Crystal record: Rh2ZnSn4 (R-3m)

The starting structure is a calculated one from the Alexandria database (agm006036534).

Structure relaxed by r2SCAN in our DFT code. Relaxed separately: PBEsol (our DFT code) and the machine-learned potential PET-OMat-S.

Computing times, on virtual CPUs of a shared AMD EPYC server
Method | k-points | One run
r2SCAN (our DFT code) | 10×10×10 | 1.7 min on 1 CPU
r2SCAN (VASP) | 10×10×10 | not given
PBEsol (our DFT code) | 10×10×10 | 56 s on 1 CPU
r2SCAN-L (VASP) | 10×10×10 | not given
r2SCAN+D3(BJ)-ATM (our DFT code) | 10×10×10 | 59 s on 1 CPU
HSE06 (our DFT code) | 10×10×10 | 50 s on 16 CPUs
HSE12s (our DFT code) | 10×10×10 | 55 s on 16 CPUs
PET-OMat-S | n/a | under 1 s on 1 CPU
One run is the wall time to compute the 7-atom cell from scratch, at fixed geometry with those k-points, plus any analysis of its bands, orbitals and charges, which differs between methods.

The density of states is a broadened average over interpolated bands, and can be 20% or more from the value at the Fermi level itself.

Property | Method and value
Formation energy (eV/atom) | r2SCAN gives −0.323, PBEsol gives −0.353, PET-OMat-S gives −0.341
Volume per atom (Å³) | r2SCAN gives 20.80, PBEsol gives 20.47, PET-OMat-S gives 21.59
Bulk modulus (GPa) | PBEsol gives 95, PET-OMat-S gives 83
Density of states at E_F (states/eV per atom) | r2SCAN gives 0.39, PBEsol gives 0.41
Highest phonon at Γ (cm⁻¹) | PBEsol gives 227, PET-OMat-S gives 211

It has no band gap in r2SCAN, and the states at the Fermi level are mainly Sn p and Rh d. It has none in HSE06 or HSE12s either.

At 0 K, PBEsol finds no imaginary vibration at the zone centre.

{"space_group": "R-3m (No. 166, hexagonal axes)", "abc_angstrom": [4.334, 4.334, 26.845], "angles": [90, 90, 120], "sites": [["Zn", "3a", 0, 0, 0], ["Rh", "6c", 0, 0, 0.0956], ["Sn", "6c", 0, 0, 0.2], ["Sn", "6c", 0, 0, 0.3891]]}